Relaxed structures: AgTe3

A uniaxial stress strained AgTe3 along [111]. Positive strain is tensile. The atoms and the rest of the lattice relaxed, so that the only stress is the imposed one.

AgTe3 (Im-3m), -1.5% uniaxial strain along [111], relaxed in PBE (ABINIT):
{"group": "R-3m", "cell": {"a": 8.742, "c": 5.243}, "sites": [["Ag", "3a", 0, 0, 0], ["Te", "9e", 0, 0.5, 0]]}

AgTe3 (Im-3m), -0.75% uniaxial strain along [111], relaxed in PBE (ABINIT):
{"group": "R-3m", "cell": {"a": 8.717, "c": 5.283}, "sites": [["Ag", "3a", 0, 0, 0], ["Te", "9e", 0, 0.5, 0]]}

AgTe3 (Im-3m), +0.75% uniaxial strain along [111], relaxed in PBE (ABINIT):
{"group": "R-3m", "cell": {"a": 8.667, "c": 5.362}, "sites": [["Ag", "3a", 0, 0, 0], ["Te", "9e", 0, 0.5, 0]]}

AgTe3 (Im-3m), +1.5% uniaxial strain along [111], relaxed in PBE (ABINIT):
{"group": "R-3m", "cell": {"a": 8.643, "c": 5.402}, "sites": [["Ag", "3a", 0, 0, 0], ["Te", "9e", 0, 0.5, 0]]}

AgTe3 (Im-3m), +1.5% uniaxial strain along [111], other dimensions held, relaxed in PBE (ABINIT):
{"group": "R-3m", "cell": {"a": 8.692, "c": 5.402}, "sites": [["Ag", "3a", 0, 0, 0], ["Te", "9e", 0, 0.5, 0]]}
